Crystal record: Na2Mg2CSe (P4mm)

Na2Mg2CSe was derived from Na2Zn2CSe (P4mm; itself made from NaZnP by substitution) by replacing Zn by Mg.

Structure relaxed by PBEsol in the program VASP. Relaxed separately: the machine-learned potential SevenNet-0.

Computing times, on virtual CPUs of a shared server
Method | k-points | One run
PBEsol (VASP) | 9×9×5 | 49 s on 1 CPU
SevenNet-0 | n/a | under 1 s on 1 CPU
One run is the wall time to compute the 6-atom cell from scratch, at fixed geometry with those k-points, plus any analysis of its bands, orbitals and charges, which differs between methods.

A machine-learned potential finds that this structure, once disturbed, distorts and gains at least 7 meV per atom. In a related crystal, the harmonic-mean hole mass still moved on a denser k-mesh. The formation energy's elemental references include diamond-cubic C. In PBEsol, the valence edge lies off the points of symmetry and was only roughly located, which at times puts the hole mass 10% or more off.

The crystal is tetragonal (P4mm). Its primitive cell in POSCAR format:
Na2Mg2CSe
1.0
0 4.1118 0
0 0 4.1118
6.7579 0 0
C Na Mg Se
1 2 2 1
Direct
0 0 0.1705
0 0 0.5939
0.5 0.5 0.3688
0 0.5 0.0453
0.5 0 0.0453
0.5 0.5 0.7763

Property | Method and value
Band gap (eV) | PBEsol gives 0.54
Formation energy (eV/atom) | PBEsol gives −0.175, SevenNet-0 gives −0.201
Volume per atom (Å³) | PBEsol gives 19.04, SevenNet-0 gives 19.29
Bulk modulus (GPa) | SevenNet-0 gives 44
Harmonic-mean electron mass (m_e) | PBEsol gives 0.153
Harmonic-mean hole mass (m_e) | PBEsol gives 0.79

In PBEsol the gap is indirect; the valence edge is mainly C p; the conduction edge is mainly C s, Se s and Na s.

At 0 K, SevenNet-0 finds it unstable, with imaginary vibration in a supercell of 48 atoms (down to 39i cm⁻¹).